Relaxed structures: K4CuAgP2

Biaxial strain was applied to K4CuAgP2 in the (100) plane. Positive strain is tensile. Indices refer to the conventional cell of the ordered crystal (C2/m). The atoms and the rest of the lattice relaxed, so that the only stress is the imposed one.

K4CuAgP2 (C2/m), relaxed in PBEsol (GPAW):
{"group": "C2/m", "cell": {"a": 7.491, "b": 9.757, "c": 5.766, "beta": 91.54}, "sites": [["Ag", "2d", 0, 0.5, 0.5], ["Cu", "2b", 0, 0.5, 0], ["K", "8j", 0.1414, 0.1704, 0.2493], ["P", "4i", 0.2434, 0.5, 0.2331]]}

K4CuAgP2 (C2/m), +0.5% biaxial strain in the (100) plane, relaxed in PBEsol (GPAW):
{"group": "C2/m", "cell": {"a": 7.464, "b": 9.806, "c": 5.794, "beta": 91.49}, "sites": [["Ag", "2d", 0, 0.5, 0.5], ["Cu", "2b", 0, 0.5, 0], ["K", "8j", 0.142, 0.1703, 0.2492], ["P", "4i", 0.2434, 0.5, 0.233]]}

K4CuAgP2 (C2/m), +1% biaxial strain in the (100) plane, relaxed in PBEsol (GPAW):
{"group": "C2/m", "cell": {"a": 7.437, "b": 9.854, "c": 5.823, "beta": 91.44}, "sites": [["Ag", "2d", 0, 0.5, 0.5], ["Cu", "2b", 0, 0.5, 0], ["K", "8j", 0.1425, 0.1701, 0.249], ["P", "4i", 0.2434, 0.5, 0.2329]]}

K4CuAgP2 (C2/m), +1.5% biaxial strain in the (100) plane, relaxed in PBEsol (GPAW):
{"group": "C2/m", "cell": {"a": 7.41, "b": 9.903, "c": 5.852, "beta": 91.39}, "sites": [["Ag", "2d", 0, 0.5, 0.5], ["Cu", "2b", 0, 0.5, 0], ["K", "8j", 0.1431, 0.17, 0.2488], ["P", "4i", 0.2434, 0.5, 0.2328]]}

K4CuAgP2 (C2/m), +1.5% biaxial strain in the (100) plane, other dimensions held, relaxed in PBEsol (GPAW):
{"group": "C2/m", "cell": {"a": 7.491, "b": 9.903, "c": 5.852, "beta": 91.56}, "sites": [["Ag", "2d", 0, 0.5, 0.5], ["Cu", "2b", 0, 0.5, 0], ["K", "8j", 0.143, 0.17, 0.2488], ["P", "4i", 0.2415, 0.5, 0.2334]]}
